Relaxed structures: SnO

Sheets with different numbers of (010) layers were taken from layered SnO, stacked as in the bulk. Each sheet stands free in vacuum, and its atoms and in-plane lattice relaxed.

A sheet of SnO (Pmn21), 1 layer, relaxed in PBE+D3(BJ) (ABINIT):
4
Lattice="3.3865 0 0 0 3.9051 0 0 0 15.69" pbc="T T F"
Sn 0 2.063 6.512
O 1.693 0.866 7.167
O 0 2.818 8.523
Sn 1.693 0.111 9.178
